Crystal record: ZrScBC2 (Cmcm)

ZrScBC2 was modelled from Sc2BC2 (I4/mmm) by replacing 50% of the Sc by Zr in an ordered pattern.

Method
The geometry is from r2SCAN (VASP, 520 eV cutoff) under symmetry constraints. Values from PBEsol (VASP) and the machine-learned potential PET-OMAD-S follow a separate relaxation.

Computing times, on virtual CPUs of a shared Intel Xeon server
Method | k-points | One run
r2SCAN (VASP) | 7×7×7 | not given
r2SCAN (GPAW) | 7×7×7 | 3.8 min on 8 CPUs
PBEsol (VASP) | 7×7×7 | not given
LAK (VASP) | 7×7×7 | not given
PET-OMAD-S | n/a | under 1 s on 1 CPU
One run is the wall time to compute the 10-atom cell from scratch, at fixed geometry with those k-points, plus any analysis of its bands, orbitals and charges, which differs between methods.

The formation energy's elemental references include diamond-cubic C. The density of states is a broadened average over interpolated bands, and can be 20% or more from the value at the Fermi level itself.

Structure
The crystal is orthorhombic (Cmcm). Its primitive cell in fractional coordinates:
a, b, c = 4.718, 4.721, 5.844 Å; α, β, γ = 90°, 66.19°, 90°
B 0.9988 0 0.0024
B 0.5012 0.5 0.9976
C 0.8578 0 0.2843
C 0.3605 0.5 0.2789
C 0.6422 0.5 0.7157
C 0.1395 0 0.7211
Zr 0.6498 0 0.7003
Zr 0.8502 0.5 0.2997
Sc 0.151 0.5 0.6981
Sc 0.349 0 0.3019

Properties
Property | Method and value
Formation energy (eV/atom) | r2SCAN gives −0.794, PBEsol gives −0.682, PET-OMAD-S gives −0.689
Volume per atom (Å³) | r2SCAN gives 11.91, PBEsol gives 11.60, PET-OMAD-S gives 11.53
Bulk modulus (GPa) | PET-OMAD-S gives 165
Density of states within 0.4 eV of E_F (states/eV per atom) | r2SCAN gives 0.20, PBEsol gives 0.22

It has no band gap in r2SCAN, and the states at the Fermi level are mainly Zr d and Sc d.

Stability
At 0 K, PET-OMAD-S finds no imaginary vibration in a supercell of 80 atoms. Its r2SCAN energy of mixing from Sc2BC2 and Zr2BC2 in the I4/mmm structure is −30 meV/atom.